Relaxed structures: BaSiF6

In BaSiF6, every Si atom was replaced by Ge or Sn. Each began in the structure of BaSiF6, and the atoms and the lattice relaxed within its symmetry.

BaSiF6 (R-3m), relaxed in HSE06 (VASP):
{"group": "R-3m", "cell": {"a": 7.238, "c": 7.022}, "sites": [["Ba", "3a", 0, 0, 0], ["F", "18h", 0.1093, 0.2185, 0.6424], ["Si", "3b", 0, 0, 0.5]]}

BaSiF6 (R-3m), relaxed in PBEsol (VASP):
{"group": "R-3m", "cell": {"a": 7.183, "c": 6.934}, "sites": [["Ba", "3a", 0, 0, 0], ["F", "18h", 0.1107, 0.2215, 0.6453], ["Si", "3b", 0, 0, 0.5]]}

BaGeF6 (R-3m), relaxed in HSE06 (VASP):
{"group": "R-3m", "cell": {"a": 7.38, "c": 7.162}, "sites": [["Ba", "3a", 0, 0, 0], ["F", "18h", 0.1072, 0.5536, 0.3172], ["Ge", "3b", 0, 0, 0.5]]}

BaGeF6 (R-3m), relaxed in PBEsol (VASP):
{"group": "R-3m", "cell": {"a": 7.324, "c": 7.065}, "sites": [["Ba", "3a", 0, 0, 0], ["F", "18h", 0.1043, 0.5521, 0.3209], ["Ge", "3b", 0, 0, 0.5]]}

BaGeF6 (R-3m), held on the lattice of BaSiF6, relaxed in HSE06 (VASP):
{"group": "R-3m", "cell": {"a": 7.24, "c": 7.021}, "sites": [["Ba", "3a", 0, 0, 0], ["F", "18h", 0.1038, 0.5519, 0.3196], ["Ge", "3b", 0, 0, 0.5]]}

BaGeF6 (R-3m), held on the lattice of BaSiF6, relaxed in PBEsol (VASP):
{"group": "R-3m", "cell": {"a": 7.183, "c": 6.934}, "sites": [["Ba", "3a", 0, 0, 0], ["F", "18h", 0.101, 0.5505, 0.323], ["Ge", "3b", 0, 0, 0.5]]}

BaGeF6 (R-3m), held on the lattice of BaSiF6, relaxed in r2SCAN (VASP):
{"group": "R-3m", "cell": {"a": 7.183, "c": 6.979}, "sites": [["Ba", "3a", 0, 0, 0], ["F", "18h", 0.1016, 0.5508, 0.321], ["Ge", "3b", 0, 0, 0.5]]}
